Relaxed structures: InSbTe3

In InSbTe3, one In atom in 6 was replaced by Ge or Pb. All runs used one cell of 30 atoms, in which the atoms and the lattice relaxed.

InSbTe3 (P-1), relaxed in PBE+D3(BJ) (VASP):
{"group": "P-1", "cell": {"a": 4.257, "b": 7.37, "c": 10.087, "alpha": 97.3, "beta": 101.93, "gamma": 90.07}, "sites": [["In", "2i", 0.4019, 0.7998, 0.8029], ["Sb", "2i", 0.0997, 0.6973, 0.1998], ["Te", "1a", 0, 0, 0], ["Te", "1e", 0.5, 0.5, 0], ["Te", "2i", 0.18, 0.3921, 0.3628], ["Te", "2i", 0.3171, 0.1028, 0.6293]]}

Ge substituting for In in InSbTe3 (P-1), 1 in 6, relaxed in PBE+D3(BJ) (VASP):
30
Lattice="0.9537 -4.236 -7.298 9.8921 2.1202 0.0092 -0.9641 -8.438 7.2769" pbc="T T T"
Sb 8.581 -2.121 -5.091
Te 4.173 -4.119 -4.478
Te 0.486 -6.341 -3.671
Te 6.665 -6.319 -2.889
Te 6.721 -2.107 -2.832
Sb 2.245 -8.459 -2.191
Sb 2.252 -4.201 -2.229
In 8.113 -8.447 -1.465
In 8.209 0.035 -1.466
In 8.149 -4.245 -1.436
Te 3.763 -6.333 -0.769
Te 3.765 -2.12 -0.75
Te 3.74 -10.581 -0.682
Te 9.846 -6.293 -0.024
Te 0.024 -4.23 0.001
Te 9.872 2.093 -0.009
Te 6.095 -8.438 0.742
Te 6.095 -4.202 0.744
Te 6.135 0 0.724
Ge 1.804 -10.551 1.446
In 1.761 -6.373 1.457
In 1.775 -2.068 1.473
Sb 7.589 -6.322 2.203
Sb 7.627 -2.104 2.196
Te 3.194 -8.54 2.823
Te 3.19 -4.228 2.872
Te 9.4 -8.435 3.619
Te 9.403 -4.219 3.646
Te 5.686 -6.341 4.429
Sb 1.283 -8.457 5.085

Pb substituting for In in InSbTe3 (P-1), 1 in 6, relaxed in PBE+D3(BJ) (VASP):
30
Lattice="0.9711 -4.2641 -7.3333 9.9087 2.1412 -0.016 -0.986 -8.5152 7.3237" pbc="T T T"
Sb 8.611 -2.128 -5.132
Te 4.235 -4.32 -4.39
Te 0.483 -6.391 -3.676
Te 10.32 0 -3.598
Te 6.708 -6.411 -2.891
Te 6.677 -2.128 -2.911
Sb 2.295 -8.517 -2.239
Sb 2.259 -4.265 -2.21
In 8.172 -8.512 -1.463
In 8.108 -4.238 -1.492
In 8.076 0.002 -1.48
Te 3.879 -10.649 -0.82
Te 3.759 -6.389 -0.75
Te 3.759 -2.142 -0.752
Te 9.85 -6.261 -0.105
Te 9.829 2.024 -0.079
Te 9.891 -2.125 -0.017
Te 6.141 -8.498 0.74
Te 6.124 -4.241 0.744
Te 6.099 -0.008 0.758
Pb 1.728 -10.654 1.442
In 1.742 -6.4 1.468
In 1.742 -2.095 1.467
Sb 7.646 -6.37 2.196
Sb 7.642 -2.129 2.203
Te 3.181 -4.241 2.841
Te 3.265 -8.463 2.914
Te -0.474 -6.391 3.659
Te 5.727 -6.339 4.408
Sb 1.34 -8.505 5.107
